Relaxed structures: GeSi2C2Sn

In GeSi2C2Sn, every Ge atom was replaced by Ti, Zr or Pb. Each began in the structure of GeSi2C2Sn, and the atoms and the lattice relaxed within its symmetry.

GeSi2C2Sn (P3m1), unstable to distortion according to a learned potential, relaxed in rev-vdW-DF2 (VASP):
{"group": "P3m1", "cell": {"a": 3.095, "c": 11.231}, "sites": [["C", "1a", 0, 0, 0.9558], ["C", "1c", "2/3", "1/3", 0.7333], ["Ge", "1b", "1/3", "2/3", 0.2337], ["Si", "1a", 0, 0, 0.7848], ["Si", "1b", "1/3", "2/3", 0.0108], ["Sn", "1c", "2/3", "1/3", 0.5315]]}

TiSi2C2Sn (P3m1), spin-polarized, unstable to distortion according to a learned potential, relaxed in rev-vdW-DF2 (VASP):
{"group": "P3m1", "cell": {"a": 3.105, "c": 10.312}, "sites": [["C", "1a", 0, 0, 0.9566], ["C", "1c", "2/3", "1/3", 0.7149], ["Si", "1a", 0, 0, 0.7743], ["Si", "1b", "1/3", "2/3", 0.0217], ["Sn", "1c", "2/3", "1/3", 0.5011], ["Ti", "1b", "1/3", "2/3", 0.2814]]}

ZrSi2C2Sn (P3m1), unstable to distortion according to a learned potential, relaxed in rev-vdW-DF2 (VASP):
{"group": "P3m1", "cell": {"a": 3.14, "c": 10.633}, "sites": [["C", "1a", 0, 0, 0.9514], ["C", "1c", "2/3", "1/3", 0.7178], ["Si", "1a", 0, 0, 0.7746], ["Si", "1b", "1/3", "2/3", 0.014], ["Sn", "1c", "2/3", "1/3", 0.5104], ["Zr", "1b", "1/3", "2/3", 0.2819]]}

PbSi2C2Sn (P3m1), unstable to distortion according to a learned potential, relaxed in rev-vdW-DF2 (VASP):
{"group": "P3m1", "cell": {"a": 3.156, "c": 11.73}, "sites": [["C", "1a", 0, 0, 0.9484], ["C", "1c", "2/3", "1/3", 0.7362], ["Pb", "1b", "1/3", "2/3", 0.2391], ["Si", "1a", 0, 0, 0.7842], ["Si", "1b", "1/3", "2/3", 0.9993], ["Sn", "1c", "2/3", "1/3", 0.5429]]}
